Relaxed structures: EuCl3

In EuCl3, every Cl atom was replaced by F, Br or I. Each began in the structure of EuCl3, and the atoms and the lattice relaxed within its symmetry.

EuCl3 (P63/m), spin-polarized, relaxed in PBEsol (VASP):
{"group": "P6_3/m", "cell": {"a": 7.368, "c": 4.111}, "sites": [["Cl", "6h", 0.0858, 0.6975, 0.25], ["Eu", "2d", "1/3", "2/3", 0.75]]}

EuF3 (P63/m), spin-polarized, relaxed in PBEsol (VASP):
{"group": "P6_3/m", "cell": {"a": 5.979, "c": 3.658}, "sites": [["Eu", "2c", "1/3", "2/3", 0.25], ["F", "6h", 0.086, 0.6792, 0.75]]}

EuI3 (P63/m), spin-polarized, unstable to distortion according to a learned potential, relaxed in PBEsol (VASP):
{"group": "P6_3/m", "cell": {"a": 8.844, "c": 4.384}, "sites": [["Eu", "2d", "1/3", "2/3", 0.75], ["I", "6h", 0.0896, 0.3879, 0.25]]}
